Relaxed structures: V6Mo3Al2Zn

In V6Mo3Al2Zn, every Al atom was replaced by Ru, Sn or W. Each began in the structure of V6Mo3Al2Zn, and the atoms and the lattice relaxed within its symmetry.

V6Mo3Al2Zn (Immm), relaxed in r2SCAN:
{"group": "Immm", "cell": {"a": 4.291, "b": 6.117, "c": 12.854}, "sites": [["Al", "4j", 0, 0.5, 0.334], ["Mo", "2a", 0, 0, 0], ["Mo", "4i", 0, 0, 0.3326], ["V", "4h", 0, 0.245, 0.5], ["V", "8l", 0, 0.2509, 0.1654], ["Zn", "2d", 0, 0.5, 0]]}

V6Mo3Al2Zn (Immm), relaxed in r2SCAN+SOC:
{"group": "Immm", "cell": {"a": 4.295, "b": 6.105, "c": 12.87}, "sites": [["Al", "4j", 0, 0.5, 0.334], ["Mo", "2a", 0, 0, 0], ["Mo", "4i", 0, 0, 0.3325], ["V", "4h", 0, 0.2452, 0.5], ["V", "8l", 0, 0.2511, 0.1654], ["Zn", "2d", 0, 0.5, 0]]}

V6Mo3Al2Zn (Immm), relaxed in HSE03:
{"group": "Immm", "cell": {"a": 4.212, "b": 6.286, "c": 12.622}, "sites": [["Al", "4j", 0, 0.5, 0.334], ["Mo", "2a", 0, 0, 0], ["Mo", "4i", 0, 0, 0.3331], ["V", "4h", 0, 0.2463, 0.5], ["V", "8l", 0, 0.2512, 0.1655], ["Zn", "2d", 0, 0.5, 0]]}

V6Mo3ZnRu2 (Immm), relaxed in PBEsol:
{"group": "Immm", "cell": {"a": 4.239, "b": 6.031, "c": 12.733}, "sites": [["Mo", "2a", 0, 0, 0], ["Mo", "4i", 0, 0, 0.3374], ["Ru", "4j", 0, 0.5, 0.3315], ["V", "4h", 0, 0.2582, 0.5], ["V", "8l", 0, 0.2481, 0.1689], ["Zn", "2d", 0, 0.5, 0]]}

V6Mo3ZnRu2 (Immm), relaxed in HSE03:
{"group": "Immm", "cell": {"a": 4.242, "b": 6.052, "c": 12.795}, "sites": [["Mo", "2a", 0, 0, 0], ["Mo", "4i", 0, 0, 0.3384], ["Ru", "4j", 0, 0.5, 0.3308], ["V", "4h", 0, 0.2589, 0.5], ["V", "8l", 0, 0.2497, 0.1687], ["Zn", "2d", 0, 0.5, 0]]}

V6Mo3ZnSn2 (Immm), spin-polarized, relaxed in PBEsol:
{"group": "Immm", "cell": {"a": 4.37, "b": 6.186, "c": 13.088}, "sites": [["Mo", "2a", 0, 0, 0], ["Mo", "4i", 0, 0, 0.3329], ["Sn", "4j", 0, 0.5, 0.3352], ["V", "4h", 0, 0.2303, 0.5], ["V", "8l", 0, 0.2598, 0.1609], ["Zn", "2d", 0, 0.5, 0]]}

V6Mo3ZnW2 (Immm), relaxed in PBEsol:
{"group": "Immm", "cell": {"a": 4.267, "b": 6.092, "c": 12.897}, "sites": [["Mo", "2a", 0, 0, 0], ["Mo", "4i", 0, 0, 0.3398], ["V", "4h", 0, 0.2612, 0.5], ["V", "8l", 0, 0.2463, 0.1685], ["W", "4j", 0, 0.5, 0.332], ["Zn", "2d", 0, 0.5, 0]]}

V6Mo3ZnW2 (Immm), relaxed in r2SCAN+SOC:
{"group": "Immm", "cell": {"a": 4.29, "b": 6.125, "c": 13.003}, "sites": [["Mo", "2a", 0, 0, 0], ["Mo", "4i", 0, 0, 0.3399], ["V", "4h", 0, 0.2612, 0.5], ["V", "8l", 0, 0.2466, 0.1685], ["W", "4j", 0, 0.5, 0.332], ["Zn", "2d", 0, 0.5, 0]]}

V6Mo3ZnW2 (Immm), relaxed in HSE06:
{"group": "Immm", "cell": {"a": 4.26, "b": 6.1, "c": 13.021}, "sites": [["Mo", "2a", 0, 0, 0], ["Mo", "4i", 0, 0, 0.3404], ["V", "4h", 0, 0.2615, 0.5], ["V", "8l", 0, 0.2472, 0.168], ["W", "4j", 0, 0.5, 0.3319], ["Zn", "2d", 0, 0.5, 0]]}

V6Mo3ZnW2 (Immm), relaxed in HSE03:
{"group": "Immm", "cell": {"a": 4.265, "b": 6.105, "c": 13.016}, "sites": [["Mo", "2a", 0, 0, 0], ["Mo", "4i", 0, 0, 0.3403], ["V", "4h", 0, 0.2614, 0.5], ["V", "8l", 0, 0.2471, 0.1681], ["W", "4j", 0, 0.5, 0.3319], ["Zn", "2d", 0, 0.5, 0]]}

V6Mo3ZnSn2 (Immm), held on the lattice of V6Mo3Al2Zn, relaxed in r2SCAN:
{"group": "Immm", "cell": {"a": 4.29, "b": 6.118, "c": 12.853}, "sites": [["Mo", "2a", 0, 0, 0], ["Mo", "4i", 0, 0, 0.3319], ["Sn", "4j", 0, 0.5, 0.3355], ["V", "4h", 0, 0.2296, 0.5], ["V", "8l", 0, 0.26, 0.1609], ["Zn", "2d", 0, 0.5, 0]]}

V6Mo3ZnSn2 (Immm), held on the lattice of V6Mo3Al2Zn, relaxed in PBEsol:
{"group": "Immm", "cell": {"a": 4.27, "b": 6.068, "c": 12.791}, "sites": [["Mo", "2a", 0, 0, 0], ["Mo", "4i", 0, 0, 0.3319], ["Sn", "4j", 0, 0.5, 0.3356], ["V", "4h", 0, 0.2292, 0.5], ["V", "8l", 0, 0.2601, 0.161], ["Zn", "2d", 0, 0.5, 0]]}

V6Mo3ZnSn2 (Immm), held on the lattice of V6Mo3Al2Zn, relaxed in HSE03:
{"group": "Immm", "cell": {"a": 4.212, "b": 6.288, "c": 12.622}, "sites": [["Mo", "2a", 0, 0, 0], ["Mo", "4i", 0, 0, 0.3334], ["Sn", "4j", 0, 0.5, 0.3341], ["V", "4h", 0, 0.234, 0.5], ["V", "8l", 0, 0.259, 0.1601], ["Zn", "2d", 0, 0.5, 0]]}
